Trigonal InAuBr2 from first principles

InAuBr2 was modelled from AgAuI2 (P3m1; itself made from AgI by substitution) by replacing I by Br, then replacing Ag by In.

We optimised the atoms and lattice with plane-wave PBE+D3(BJ) in VASP, keeping the symmetry.

Computing times, on virtual CPUs of a shared server
Method | k-points | One run
PBE+D3(BJ) (VASP) | 11×11×3 | 4.4 min on 1 CPU
One run is the wall time to compute the 8-atom cell from scratch, at fixed geometry with those k-points, plus any analysis of its bands, orbitals and charges, which differs between methods.

The cell's proportions changed by 26% as it relaxed. A machine-learned potential finds that this structure, once disturbed, distorts and gains at least 77 meV per atom. The density of states is a broadened average over interpolated bands, and can be 20% or more from the value at the Fermi level itself. The orbitals' densities at the program's own Fermi level add up to more than the PBE+D3(BJ) density of states. Two such values in three are over 10% too low, and some by half. The formation energy's elemental references include the Br2 molecule.

The crystal is trigonal (P3m1). Its primitive cell in fractional coordinates:
a, b, c = 4.025, 4.025, 16.526 Å; α, β, γ = 90°, 90°, 120°
In 0.3333 0.6667 0.954
In 0 0 0.7965
Br 0 0 0.0616
Br 0.6667 0.3333 0.237
Br 0.3333 0.6667 0.6888
Br 0 0 0.5124
Au 0 0 0.3285
Au 0.6667 0.3333 0.4212

Property | PBE+D3(BJ)
Formation energy (eV/atom) | −0.327
Volume per atom (Å³) | 28.98
Density of states at E_F (states/eV per atom) | 0.09

It has no band gap in PBE+D3(BJ), and the states at the Fermi level are mainly Br p and Au d.